Relaxed structures: Sc3Al2N5

The amount of Zn in Sc3Al2N5 was varied, by putting it in place of one Al atom in cells of 30 and 20 atoms. In each cell the atoms and the lattice relaxed.

Zn substituting for Al in Sc3Al2N5 (R-3m), 16.7% Zn, relaxed in PBEsol (VASP):
30
Lattice="-4.6109 2.662 -0.0004 4.611 2.6622 0.0007 -1.5384 -0.8882 -12.4218" pbc="T T T"
Al -0.002 -0.001 -11.28
Al 1.535 2.661 -11.28
Zn -1.538 2.661 -11.206
N -1.538 0.809 -10.105
N 1.468 0.926 -10.105
N 0.066 3.588 -10.104
Sc -3.064 1.78 -8.848
Sc -0.012 1.781 -8.847
Sc -1.538 4.424 -8.847
N -0.001 0 -7.504
N -1.538 2.661 -7.513
N 1.537 2.661 -7.504
Sc -1.538 0.883 -6.214
Sc 1.533 0.889 -6.214
Sc 0.003 3.551 -6.211
N -3.075 1.774 -4.902
N 0 1.776 -4.902
N -1.536 4.436 -4.902
Sc 0 0.004 -3.582
Sc -1.541 2.66 -3.584
Sc 1.541 2.66 -3.582
N -1.537 0.887 -2.314
N 1.537 0.888 -2.314
N 0 3.549 -2.262
Al -3.095 1.763 -1.137
Al 0 1.799 -1.137
Al -1.516 4.424 -1.137
N -0.001 0.091 -0.051
N -1.618 2.615 -0.052
N 1.616 2.616 -0.05

Zn substituting for Al in Sc3Al2N5 (R-3m), 25% Zn, spin-polarized, relaxed in PBEsol (VASP):
20
Lattice="3.0825 0 0 -1.5412 -2.6695 0 -1.5412 0.8898 -24.8491" pbc="T T T"
Zn -1.541 -0.89 -23.636
N 0 0 -22.466
Sc 0 -1.78 -21.271
N -1.541 -0.89 -19.907
Sc 0 0 -18.636
N 0 -1.78 -17.304
Sc -1.541 -0.89 -16.012
N 0 0 -14.691
Al 0 -1.78 -13.581
N 1.541 -0.89 -12.417
Al 0 0 -11.263
N 0 -1.78 -10.145
Sc 1.541 -0.89 -8.833
N 0 0 -7.531
Sc 0 -1.78 -6.213
N 1.541 -0.89 -4.922
Sc 0 0 -3.59
N 0 -1.78 -2.33
Al 1.541 -0.89 -1.133
N 0 0 -0.187
